Relaxed structures: Nb2CrN3

In Nb2CrN3, every Nb atom was replaced by Ti, V or Ta. Each began in the structure of Nb2CrN3, and the atoms and the lattice relaxed within its symmetry.

Nb2CrN3 (Immm), spin-polarized, unstable to distortion according to a learned potential, relaxed in PBE (VASP):
{"group": "Immm", "cell": {"a": 3.075, "b": 4.32, "c": 9.233}, "sites": [["Cr", "2b", 0, 0.5, 0.5], ["N", "2c", 0, 0, 0.5], ["N", "4i", 0, 0, 0.1515], ["Nb", "4j", 0, 0.5, 0.1729]]}
